Relaxed structures: CsPbBr3

The crystal structure of CsPbBr3 was changed from Pm-3m to I4/mcm or Amm2. The composition was held, and the atoms and the lattice relaxed within each structure's symmetry.

CsPbBr3 (Amm2), unstable to distortion according to a learned potential, relaxed in PBE (Quantum ESPRESSO):
{"group": "Amm2", "cell": {"a": 6.087, "b": 11.75, "c": 11.751}, "sites": [["Br", "2a", 0, 0, 0.3038], ["Br", "2a", 0, 0, 0.6801], ["Br", "4d", 0, 0.1882, 0.9926], ["Br", "4e", 0.5, 0.2492, 0.2422], ["Cs", "2b", 0.5, 0, 0.4924], ["Cs", "2b", 0.5, 0, 0.9967], ["Pb", "4d", 0, 0.2497, 0.7427]]}
